Relaxed structures: TiCoGe

In TiCoGe, every Co atom was replaced by V or Ni. Each began in the structure of TiCoGe, and the atoms and the lattice relaxed within its symmetry.

TiVGe (P-62m), spin-polarized, relaxed in PBEsol (VASP):
{"group": "P-62m", "cell": {"a": 6.724, "c": 3.386}, "sites": [["Ge", "1a", 0, 0, 0], ["Ge", "2d", "1/3", "2/3", 0.5], ["Ti", "3f", 0, 0.3992, 0], ["V", "3g", 0, 0.7402, 0.5]]}

TiNiGe (P-62m), relaxed in PBEsol (VASP):
{"group": "P-62m", "cell": {"a": 6.179, "c": 3.674}, "sites": [["Ge", "1a", 0, 0, 0], ["Ge", "2d", "1/3", "2/3", 0.5], ["Ni", "3g", 0, 0.7518, 0.5], ["Ti", "3f", 0, 0.4228, 0]]}

TiVGe (P-62m), held on the lattice of TiCoGe, relaxed in PBEsol (VASP):
{"group": "P-62m", "cell": {"a": 6.088, "c": 3.719}, "sites": [["Ge", "1a", 0, 0, 0], ["Ge", "2d", "1/3", "2/3", 0.5], ["Ti", "3f", 0, 0.42, 0], ["V", "3g", 0, 0.761, 0.5]]}
